Relaxed structures: Cd2ZnS2Te

In Cd2ZnS2Te, a fraction x of the S atoms was replaced by Se. Every composition used one cell of 12 atoms with 4 of these sites, and the atoms and the lattice relaxed.

Cd2ZnS2Te (I-4m2), relaxed in LDA (CP2K):
{"group": "I-4m2", "cell": {"a": 4.135, "c": 17.545}, "sites": [["Cd", "4e", 0, 0, 0.3526], ["S", "4f", 0, 0.5, 0.0649], ["Te", "2d", 0, 0.5, 0.75], ["Zn", "2a", 0, 0, 0]]}

Cd4Zn2SeS3Te2 (C2), relaxed in HSE06 (our DFT code):
{"group": "C2", "cell": {"a": 5.993, "b": 18.028, "c": 5.992, "beta": 90.22}, "sites": [["Cd", "4c", 0.2439, 0.901, 0.2417], ["Cd", "4c", 0.2494, 0.102, 0.7465], ["S", "2a", 0, 0.1816, 0], ["S", "2a", 0, 0.8158, 0], ["S", "2b", 0, 0.6825, 0.5], ["Se", "2b", 0, 0.3169, 0.5], ["Te", "2a", 0, 0.5019, 0], ["Te", "2b", 0, 0.0004, 0.5], ["Zn", "4c", 0.2436, 0.7475, 0.7574]]}

Cd4Zn2SeS3Te2 (C2), relaxed in PBEsol (our DFT code):
{"group": "C2", "cell": {"a": 5.924, "b": 17.827, "c": 5.923, "beta": 90.24}, "sites": [["Cd", "4c", 0.2438, 0.4006, 0.741], ["Cd", "4c", 0.2493, 0.6025, 0.246], ["S", "2a", 0, 0.1832, 0], ["S", "2b", 0, 0.3151, 0.5], ["S", "2b", 0, 0.6821, 0.5], ["Se", "2a", 0, 0.8163, 0], ["Te", "2a", 0, 0.5003, 0], ["Te", "2b", 0, 0.0021, 0.5], ["Zn", "4c", 0.2434, 0.2474, 0.2577]]}

Cd4Zn2SeS3Te2 (C2), relaxed in r2SCAN (our DFT code):
{"group": "C2", "cell": {"a": 5.978, "b": 17.964, "c": 5.978, "beta": 90.25}, "sites": [["Cd", "4c", 0.2438, 0.9004, 0.2412], ["Cd", "4c", 0.2493, 0.1026, 0.7463], ["S", "2a", 0, 0.1825, 0], ["S", "2a", 0, 0.8147, 0], ["S", "2b", 0, 0.6835, 0.5], ["Se", "2b", 0, 0.316, 0.5], ["Te", "2a", 0, 0.502, 0], ["Te", "2b", 0, 0.0003, 0.5], ["Zn", "4c", 0.2436, 0.7475, 0.7574]]}

Cd4Zn2SeS3Te2 (C2), relaxed in LDA (CP2K):
{"group": "C2", "cell": {"a": 5.888, "b": 17.698, "c": 5.887, "beta": 90.29}, "sites": [["Cd", "4c", 0.245, 0.9005, 0.2419], ["Cd", "4c", 0.2491, 0.1025, 0.746], ["S", "2a", 0, 0.1828, 0], ["S", "2a", 0, 0.8148, 0], ["S", "2b", 0, 0.6838, 0.5], ["Se", "2b", 0, 0.3156, 0.5], ["Te", "2a", 0, 0.5021, 0], ["Te", "2b", 0, 0.0001, 0.5], ["Zn", "4c", 0.2428, 0.7475, 0.7583]]}

Cd2ZnSeSTe (Imm2), relaxed in HSE06 (our DFT code):
{"group": "Imm2", "cell": {"a": 4.252, "b": 4.284, "c": 18.178}, "sites": [["Cd", "2b", 0, 0.5, 0.346], ["Cd", "2b", 0, 0.5, 0.6481], ["S", "2a", 0, 0, 0.5697], ["Se", "2a", 0, 0, 0.9335], ["Te", "2a", 0, 0, 0.2477], ["Zn", "2b", 0, 0.5, 0.005]]}

Cd2ZnSeSTe (Imm2), relaxed in PBEsol (our DFT code):
{"group": "Imm2", "cell": {"a": 4.202, "b": 4.237, "c": 17.977}, "sites": [["Cd", "2a", 0, 0, 0.3463], ["Cd", "2a", 0, 0, 0.6476], ["S", "2b", 0, 0.5, 0.5692], ["Se", "2b", 0, 0.5, 0.9341], ["Te", "2b", 0, 0.5, 0.2476], ["Zn", "2a", 0, 0, 0.0052]]}

Cd2ZnSeSTe (Imm2), relaxed in r2SCAN (our DFT code):
{"group": "Imm2", "cell": {"a": 4.239, "b": 4.275, "c": 18.119}, "sites": [["Cd", "2b", 0, 0.5, 0.3465], ["Cd", "2b", 0, 0.5, 0.6475], ["S", "2a", 0, 0, 0.5688], ["Se", "2a", 0, 0, 0.9344], ["Te", "2a", 0, 0, 0.2477], ["Zn", "2b", 0, 0.5, 0.0051]]}

Cd2ZnSeSTe (Imm2), relaxed in LDA (CP2K):
{"group": "Imm2", "cell": {"a": 4.174, "b": 4.212, "c": 17.844}, "sites": [["Cd", "2a", 0, 0, 0.3466], ["Cd", "2a", 0, 0, 0.6476], ["S", "2b", 0, 0.5, 0.5685], ["Se", "2b", 0, 0.5, 0.9344], ["Te", "2b", 0, 0.5, 0.2478], ["Zn", "2a", 0, 0, 0.0051]]}

Cd4Zn2Se3STe2 (C2), relaxed in HSE06 (our DFT code):
{"group": "C2", "cell": {"a": 6.079, "b": 18.327, "c": 6.078, "beta": 90.2}, "sites": [["Cd", "4c", 0.2445, 0.5989, 0.2577], ["Cd", "4c", 0.2494, 0.404, 0.7535], ["S", "2b", 0, 0.6805, 0.5], ["Se", "2a", 0, 0.18, 0], ["Se", "2a", 0, 0.8177, 0], ["Se", "2b", 0, 0.3187, 0.5], ["Te", "2a", 0, 0.5019, 0], ["Te", "2b", 0, 0.0004, 0.5], ["Zn", "4c", 0.2429, 0.7475, 0.7419]]}

Cd4Zn2Se3STe2 (C2), relaxed in PBEsol (our DFT code):
{"group": "C2", "cell": {"a": 6.011, "b": 18.125, "c": 6.01, "beta": 90.22}, "sites": [["Cd", "4c", 0.2445, 0.0993, 0.7584], ["Cd", "4c", 0.2493, 0.9037, 0.2541], ["S", "2a", 0, 0.181, 0], ["Se", "2a", 0, 0.8182, 0], ["Se", "2b", 0, 0.3171, 0.5], ["Se", "2b", 0, 0.6805, 0.5], ["Te", "2a", 0, 0.5003, 0], ["Te", "2b", 0, 0.0021, 0.5], ["Zn", "4c", 0.2427, 0.2474, 0.2415]]}

Cd4Zn2Se3STe2 (C2), relaxed in r2SCAN (our DFT code):
{"group": "C2", "cell": {"a": 6.061, "b": 18.277, "c": 6.061, "beta": 90.23}, "sites": [["Cd", "4c", 0.2445, 0.0995, 0.7582], ["Cd", "4c", 0.2493, 0.9035, 0.2538], ["S", "2a", 0, 0.1815, 0], ["Se", "2a", 0, 0.8178, 0], ["Se", "2b", 0, 0.3168, 0.5], ["Se", "2b", 0, 0.6807, 0.5], ["Te", "2a", 0, 0.5003, 0], ["Te", "2b", 0, 0.002, 0.5], ["Zn", "4c", 0.2429, 0.2474, 0.2419]]}

Cd4Zn2Se3STe2 (C2), relaxed in LDA (CP2K):
{"group": "C2", "cell": {"a": 5.971, "b": 17.994, "c": 5.97, "beta": 90.23}, "sites": [["Cd", "4c", 0.2455, 0.5994, 0.2576], ["Cd", "4c", 0.249, 0.4034, 0.754], ["S", "2b", 0, 0.6815, 0.5], ["Se", "2a", 0, 0.1812, 0], ["Se", "2a", 0, 0.8168, 0], ["Se", "2b", 0, 0.3178, 0.5], ["Te", "2a", 0, 0.5021, 0], ["Te", "2b", 0, 0.0001, 0.5], ["Zn", "4c", 0.2421, 0.7474, 0.7412]]}

Cd2ZnSe2Te (I-4m2), relaxed in HSE06 (our DFT code):
{"group": "I-4m2", "cell": {"a": 4.329, "c": 18.476}, "sites": [["Cd", "4e", 0, 0, 0.346], ["Se", "4f", 0, 0.5, 0.0699], ["Te", "2d", 0, 0.5, 0.75], ["Zn", "2a", 0, 0, 0]]}

Cd2ZnSe2Te (I-4m2), relaxed in LDA (CP2K):
{"group": "I-4m2", "cell": {"a": 4.252, "c": 18.139}, "sites": [["Cd", "4e", 0, 0, 0.3464], ["Se", "4f", 0, 0.5, 0.069], ["Te", "2d", 0, 0.5, 0.75], ["Zn", "2a", 0, 0, 0]]}
